Orthorhombic Hf2NbC2N from first principles

The starting structure is that of HfC (Fm-3m), with 1/3 of the Hf replaced by Nb and 1/3 of the C replaced by N in one ordered arrangement.

How was it computed?
Structure relaxed by r2SCAN in our DFT code. Also run on that structure: RPA@r2SCAN (VASP). Relaxed separately: PBEsol (our DFT code).

Computing times, on virtual CPUs of a shared AMD EPYC server
Method | k-points | One run
r2SCAN (our DFT code) | 13×13×13 | 2.9 min on 1 CPU
r2SCAN (VASP) | 13×13×13 | not given
PBEsol (our DFT code) | 13×13×13 | 2 min on 1 CPU
MS-PBEl (VASP) | 13×13×13 | not given
r2SCAN+SOC (our DFT code) | 13×13×13 | 2.6 min on 4 CPUs
HSE06 (our DFT code) | 11×11×11 | 56 s on 12 CPUs
RPA@r2SCAN (VASP) | n/a | not given
PBEsol+DMFT (w2dynamics) | 12×12×12 | not given
One run is the wall time to compute the 6-atom cell from scratch, at fixed geometry with those k-points, plus any analysis of its bands, orbitals and charges, which differs between methods. The RPA's time for a cell covers about twenty starts of its program, on the primitive cell and several k-meshes, which count as one run. DMFT's k-points and times are for primitive cells, which can have fewer atoms, and one run covers its bands and all the iterations of its loop.

The formation energy's elemental references include diamond-cubic C. The RPA's numerical error is about 5 meV per atom in a crystal with a clear gap and 15 in one without, or at times three times that, so it doesn't resolve smaller differences. The density of states is a broadened average over interpolated bands, and can be 20% or more from the value at the Fermi level itself.

Where are the atoms?
The crystal is orthorhombic (Imm2). Its primitive cell in fractional coordinates:
a, b, c = 3.229, 4.524, 5.591 Å; α, β, γ = 113.86°, 106.79°, 90°
C 0.9993 0.4993 0.9986
C 0.3347 0.8347 0.6695
N 0.6684 0.1684 0.3369
Nb 0.9938 0.9938 0.9876
Hf 0.3356 0.3356 0.6713
Hf 0.6681 0.6681 0.3362

What does the calculation predict?
Method | Formation energy (eV/atom) | Volume per atom (Å³) | Density of states at E_F (states/eV per atom)
r2SCAN | −1.265 | 11.81 | 0.28
PBEsol | −1.184 | 11.57 | 0.28
RPA@r2SCAN | −1.183 | n/a | n/a

It has no band gap in r2SCAN, and the states at the Fermi level are mainly Nb d and Hf d. It has none in HSE06 either. Dynamical mean-field theory (PBEsol+DMFT in w2dynamics; U = 3.1 eV and J = 0.48 eV on Nb d; a static U of 6 eV on N p) describes the paramagnet at 600 K. Such results depend on U and J, and some true Mott insulators stay metals. The paramagnet is a Fermi liquid. It has a mass enhancement of 1.0 and no large unscreened d moment.

What is known of its stability?
At 0 K, the machine-learned potential PET-MAD-S 1.6 finds no imaginary vibration in a supercell of 24 atoms.